Relaxed structures: Ir5Sn7

In Ir5Sn7, one Sn atom in 21 (site 1 of 3) was replaced by In or Bi. All runs used one cell of 36 atoms, in which the atoms and the lattice relaxed.

Ir5Sn7 (I4mm), relaxed in HSE12:
{"group": "I4mm", "cell": {"a": 8.518, "c": 6.468}, "sites": [["Ir", "2a", 0, 0, 0.9971], ["Ir", "8d", 0, 0.2446, 0.6747], ["Sn", "2a", 0, 0, 0.398], ["Sn", "4b", 0, 0.5, 0.414], ["Sn", "8c", 0.2146, 0.2146, 0.0073]]}

In substituting for Sn (site 1 of 3) in Ir5Sn7 (I4mm), 1 in 21, relaxed in r2SCAN:
{"group": "I4mm", "cell": {"a": 8.568, "c": 19.553}, "sites": [["In", "2a", 0, 0, 0.8703], ["Ir", "2a", 0, 0, 0.0053], ["Ir", "2a", 0, 0, 0.3341], ["Ir", "2a", 0, 0, 0.666], ["Ir", "8d", 0, 0.2446, 0.774], ["Ir", "8d", 0, 0.2454, 0.1091], ["Ir", "8d", 0, 0.2454, 0.4415], ["Sn", "2a", 0, 0, 0.2007], ["Sn", "2a", 0, 0, 0.5328], ["Sn", "4b", 0, 0.5, 0.0288], ["Sn", "4b", 0, 0.5, 0.1956], ["Sn", "4b", 0, 0.5, 0.3613], ["Sn", "8c", 0.2142, 0.2142, 0.9973], ["Sn", "8c", 0.2146, 0.2146, 0.6641], ["Sn", "8c", 0.2158, 0.2158, 0.3312]]}

In substituting for Sn (site 1 of 3) in Ir5Sn7 (I4mm), 1 in 21, relaxed in PBEsol:
{"group": "I4mm", "cell": {"a": 8.543, "c": 19.45}, "sites": [["In", "2a", 0, 0, 0.8711], ["Ir", "2a", 0, 0, 0.0066], ["Ir", "2a", 0, 0, 0.3354], ["Ir", "2a", 0, 0, 0.6673], ["Ir", "8d", 0, 0.2423, 0.7737], ["Ir", "8d", 0, 0.2435, 0.1091], ["Ir", "8d", 0, 0.2436, 0.4413], ["Sn", "2a", 0, 0, 0.2017], ["Sn", "2a", 0, 0, 0.5337], ["Sn", "4b", 0, 0.5, 0.0288], ["Sn", "4b", 0, 0.5, 0.1957], ["Sn", "4b", 0, 0.5, 0.3614], ["Sn", "8c", 0.2144, 0.2144, 0.9968], ["Sn", "8c", 0.2148, 0.2148, 0.6636], ["Sn", "8c", 0.2161, 0.2161, 0.3308]]}

In substituting for Sn (site 1 of 3) in Ir5Sn7 (I4mm), 1 in 21, relaxed in HSE06:
{"group": "I4mm", "cell": {"a": 8.524, "c": 19.51}, "sites": [["In", "2a", 0, 0, 0.871], ["Ir", "2a", 0, 0, 0.0061], ["Ir", "2a", 0, 0, 0.3348], ["Ir", "2a", 0, 0, 0.6666], ["Ir", "8d", 0, 0.2441, 0.774], ["Ir", "8d", 0, 0.2448, 0.1093], ["Ir", "8d", 0, 0.245, 0.4415], ["Sn", "2a", 0, 0, 0.2014], ["Sn", "2a", 0, 0, 0.5333], ["Sn", "4b", 0, 0.5, 0.029], ["Sn", "4b", 0, 0.5, 0.1958], ["Sn", "4b", 0, 0.5, 0.3616], ["Sn", "8c", 0.2139, 0.2139, 0.9968], ["Sn", "8c", 0.2144, 0.2144, 0.6635], ["Sn", "8c", 0.2155, 0.2155, 0.3307]]}

Bi substituting for Sn (site 1 of 3) in Ir5Sn7 (I4mm), 1 in 21, relaxed in r2SCAN:
{"group": "I4mm", "cell": {"a": 8.59, "c": 19.571}, "sites": [["Bi", "2a", 0, 0, 0.8667], ["Ir", "2a", 0, 0, 0.0024], ["Ir", "2a", 0, 0, 0.3334], ["Ir", "2a", 0, 0, 0.6671], ["Ir", "8d", 0, 0.2447, 0.4415], ["Ir", "8d", 0, 0.2452, 0.1086], ["Ir", "8d", 0, 0.2471, 0.7738], ["Sn", "2a", 0, 0, 0.2], ["Sn", "2a", 0, 0, 0.5334], ["Sn", "4b", 0, 0.5, 0.0283], ["Sn", "4b", 0, 0.5, 0.1943], ["Sn", "4b", 0, 0.5, 0.3617], ["Sn", "8c", 0.214, 0.214, 0.3312], ["Sn", "8c", 0.215, 0.215, 0.6646], ["Sn", "8c", 0.2163, 0.2163, 0.9995]]}

Bi substituting for Sn (site 1 of 3) in Ir5Sn7 (I4mm), 1 in 21, relaxed in PBEsol:
{"group": "I4mm", "cell": {"a": 8.563, "c": 19.482}, "sites": [["Bi", "2a", 0, 0, 0.8677], ["Ir", "2a", 0, 0, 0.0039], ["Ir", "2a", 0, 0, 0.3349], ["Ir", "2a", 0, 0, 0.6683], ["Ir", "8d", 0, 0.2428, 0.4413], ["Ir", "8d", 0, 0.2434, 0.1085], ["Ir", "8d", 0, 0.2452, 0.7736], ["Sn", "2a", 0, 0, 0.201], ["Sn", "2a", 0, 0, 0.5344], ["Sn", "4b", 0, 0.5, 0.0284], ["Sn", "4b", 0, 0.5, 0.1944], ["Sn", "4b", 0, 0.5, 0.3617], ["Sn", "8c", 0.2145, 0.2145, 0.3308], ["Sn", "8c", 0.2153, 0.2153, 0.6643], ["Sn", "8c", 0.2165, 0.2165, 0.9991]]}

Bi substituting for Sn (site 1 of 3) in Ir5Sn7 (I4mm), 1 in 21, relaxed in HSE06:
{"group": "I4mm", "cell": {"a": 8.55, "c": 19.494}, "sites": [["Bi", "2a", 0, 0, 0.8668], ["Ir", "2a", 0, 0, 0.0024], ["Ir", "2a", 0, 0, 0.334], ["Ir", "2a", 0, 0, 0.6679], ["Ir", "8d", 0, 0.2443, 0.4416], ["Ir", "8d", 0, 0.2448, 0.1087], ["Ir", "8d", 0, 0.2465, 0.7743], ["Sn", "2a", 0, 0, 0.2003], ["Sn", "2a", 0, 0, 0.534], ["Sn", "4b", 0, 0.5, 0.0286], ["Sn", "4b", 0, 0.5, 0.1947], ["Sn", "4b", 0, 0.5, 0.3621], ["Sn", "8c", 0.2136, 0.2136, 0.3306], ["Sn", "8c", 0.2147, 0.2147, 0.664], ["Sn", "8c", 0.216, 0.216, 0.999]]}

Bi substituting for Sn (site 1 of 3) in Ir5Sn7 (I4mm), 1 in 21, relaxed in HSE12:
{"group": "I4mm", "cell": {"a": 8.53, "c": 19.46}, "sites": [["Bi", "2a", 0, 0, 0.8667], ["Ir", "2a", 0, 0, 0.0021], ["Ir", "2a", 0, 0, 0.334], ["Ir", "2a", 0, 0, 0.6679], ["Ir", "8d", 0, 0.2444, 0.4416], ["Ir", "8d", 0, 0.2448, 0.1086], ["Ir", "8d", 0, 0.2465, 0.7744], ["Sn", "2a", 0, 0, 0.2003], ["Sn", "2a", 0, 0, 0.5339], ["Sn", "4b", 0, 0.5, 0.0285], ["Sn", "4b", 0, 0.5, 0.1947], ["Sn", "4b", 0, 0.5, 0.3621], ["Sn", "8c", 0.2135, 0.2135, 0.3306], ["Sn", "8c", 0.2147, 0.2147, 0.6641], ["Sn", "8c", 0.216, 0.216, 0.999]]}
